Triclinic In3Te2SeS from first principles

In3Te2SeS was built from Sc3Te2S2 (C2/m) by replacing Sc by In, then replacing 50% of the S by Se in an ordered pattern.

How was it computed?
Structure relaxed by r2SCAN in the program VASP. Relaxed separately: PBEsol (VASP) and the machine-learned potential PET-OMat-S.

Computing times, on virtual CPUs of a shared Intel Xeon server
Method | k-points | One run
r2SCAN (VASP) | 5×5×4 | not given
r2SCAN (GPAW) | 5×5×4 | 10 min on 8 CPUs
PBEsol (VASP) | 5×5×4 | not given
TM (VASP) | 5×5×4 | not given
PET-OMat-S | n/a | under 1 s on 1 CPU
One run is the wall time to compute the 14-atom cell from scratch, at fixed geometry with those k-points, plus any analysis of its bands, orbitals and charges, which differs between methods.

The density of states is a broadened average over interpolated bands, and can be 20% or more from the value at the Fermi level itself.

Where are the atoms?
data_In3Te2SeS
_symmetry_space_group_name_H-M 'P-1'
_symmetry_Int_Tables_number 2
_cell_length_a 7.014
_cell_length_b 8.157
_cell_length_c 8.217
_cell_angle_alpha 60.27
_cell_angle_beta 75.32
_cell_angle_gamma 73.21
loop_
_atom_site_label
_atom_site_fract_x
_atom_site_fract_y
_atom_site_fract_z
Se1 0.2608 0.1286 0.1141
S1 0.2724 0.6294 0.1011
In1 0 0 0
In2 0 0.5 0
In3 0.5177 0.2567 0.2366
In4 0.5129 0.7456 0.239
Te1 0.2405 0.1325 0.6188
Te2 0.2356 0.6338 0.6142

What is known of its stability?
At 0 K, PET-OMat-S finds a vibration that is very soft or unstable.

What does the calculation predict?
Property | r2SCAN | PBEsol | PET-OMat-S
Volume per atom (Å³) | 27.67 | 26.67 | 28.47
Bulk modulus (GPa) | n/a | n/a | 32
Density of states within 0.4 eV of E_F (states/eV per atom) | 0.23 | 0.25 | n/a

It has no band gap in r2SCAN, and the states at the Fermi level are mainly In s and Te p.